Pb4Si3GeC8 (I-4m2)

This crystal was modelled from SnSiC2 (P-4m2; itself made from SiC by substitution) by replacing Sn by Pb, then replacing 25% of the Si by Ge in an ordered pattern.

Quantum ESPRESSO relaxed the cell in PBE, with GBRV 1.5 ultrasoft PBE pseudopotentials, cutoffs of 40 Ry for the orbitals and 320 Ry for the density, and Gaussian smearing of 0.02 eV. That geometry also served for the hybrid HSE06@PBE (GPAW). A copy was also relaxed with the machine-learned potential PET-OMat-S.

Computing times, on virtual CPUs of a shared server
Method | k-points | One run
PBE (Quantum ESPRESSO) | 5×5×5 | 4.6 min on 2 CPUs
r2SCAN (VASP) | 5×5×5 | not given
HSE06@PBE (GPAW) | 3×3×3 | not given
PET-OMat-S | n/a | under 1 s on 1 CPU
One run is the wall time to compute the 16-atom cell from scratch, at fixed geometry with those k-points, plus any analysis of its bands, orbitals and charges, which differs between methods.

Spin-orbit coupling is left out of the properties listed below, though the crystal holds Pb. The formation energy's elemental references include diamond-cubic C.

The crystal is tetragonal (I-4m2). Its primitive cell in extended XYZ format, in Å:
16
Lattice="6.8156 0 0 0 -6.8156 0 3.4078 -3.4078 -4.9399" pbc="T T T"
C 5.114 -3.408 -0.964
C 5.056 -6.816 -1.007
C 1.702 -3.408 -0.964
C 1.76 -6.816 -1.007
C 3.408 -8.463 -3.933
C 3.408 -5.168 -3.933
C 6.816 -8.521 -3.976
C 6.816 -5.11 -3.976
Ge 0 0 0
Si 3.408 -6.816 -4.932
Si 3.408 -6.816 -0.008
Si 3.408 -3.408 0
Pb 5.114 -1.706 -2.47
Pb 5.114 -5.11 -2.47
Pb 8.518 -1.706 -2.47
Pb 8.518 -5.11 -2.47

Property | Method and value
Band gap (eV) | PBE gives 0.84, HSE06@PBE gives 1.61
Formation energy (eV/atom) | PBE gives 0.804, PET-OMat-S gives 0.817
Volume per atom (Å³) | PBE gives 14.34, PET-OMat-S gives 14.37
Bulk modulus (GPa) | PET-OMat-S gives 138

In PBE the gap is direct in this ordered cell; the valence edge is mainly C p; the conduction edge is mainly C s and Pb s.

At 0 K, PET-OMat-S finds no imaginary vibration at the zone centre. In PBE it is unstable against its elements.